Relaxed structures: WO3

In WO3, a fraction x of the W atoms was replaced by Mo. Every composition used one cell of 8 atoms with 2 of these sites, and the atoms and the lattice relaxed.

MoWO6 (Amm2), relaxed in PBEsol:
{"group": "Amm2", "cell": {"a": 7.393, "b": 5.486, "c": 5.517}, "sites": [["Mo", "2a", 0, 0, 0.5731], ["O", "4c", 0.2488, 0, 0.4983], ["O", "4d", 0, 0.2458, 0.7713], ["O", "4e", 0.5, 0.2471, 0.2264], ["W", "2b", 0.5, 0, 0.4349]]}

MoO3 (Cmcm), relaxed in PBEsol (doubtful):
{"group": "Cmcm", "cell": {"a": 5.536, "b": 5.572, "c": 7.314}, "sites": [["Mo", "4c", 0, 0.4204, 0.75], ["O", "4b", 0, 0.5, 0], ["O", "8g", 0.2436, 0.2244, 0.75]]}
